Relaxed structures: Al

Superlattices of Al and Ti were built with (001) interfaces. Each has n planes of Al and then n of Ti, and n was varied. Each stands free: its atoms and lattice relaxed, so the two kinds of layer share one in-plane lattice. The two pure crystals are given unstrained, in the same structure.

Al (Fm-3m), relaxed in AM05 (SIESTA):
{"group": "Fm-3m", "cell": {"a": 3.99}, "sites": [["Al", "4a", 0, 0, 0]]}

TiAl (P4/mmm), 1 + 1 superlattice, relaxed in PBE (VASP):
{"group": "P4/mmm", "cell": {"a": 2.824, "c": 4.064}, "sites": [["Al", "1d", 0.5, 0.5, 0.5], ["Ti", "1a", 0, 0, 0]]}

TiAl (P4/mmm), 1 + 1 superlattice, relaxed in r2SCAN (our DFT code):
{"group": "P4/mmm", "cell": {"a": 2.816, "c": 4.05}, "sites": [["Al", "1d", 0.5, 0.5, 0.5], ["Ti", "1a", 0, 0, 0]]}

TiAl (P4/mmm), 1 + 1 superlattice, relaxed in AM05 (SIESTA):
{"group": "P4/mmm", "cell": {"a": 2.8, "c": 4.043}, "sites": [["Al", "1d", 0.5, 0.5, 0.5], ["Ti", "1a", 0, 0, 0]]}

TiAl (P4/nmm), 4 + 4 superlattice, relaxed in PBEsol (our DFT code):
{"group": "P4/nmm", "origin": 2, "cell": {"a": 2.815, "c": 16.507}, "sites": [["Al", "2c", 0.25, 0.25, 0.4365], ["Al", "2c", 0.25, 0.25, 0.6885], ["Ti", "2c", 0.25, 0.25, 0.1885], ["Ti", "2c", 0.25, 0.25, 0.9377]]}
